Relaxed structures: YAlGe

In YAlGe, every Ge atom was replaced by Si, Ga or Pb. Each began in the structure of YAlGe, and the atoms and the lattice relaxed within its symmetry.

YAlSi (Cmcm), held on the lattice of YAlGe, relaxed in PBEsol (GPAW):
{"group": "Cmcm", "cell": {"a": 4.03, "b": 10.316, "c": 5.728}, "sites": [["Al", "4a", 0, 0, 0], ["Si", "4c", 0, 0.4006, 0.25], ["Y", "4c", 0, 0.3052, 0.75]]}
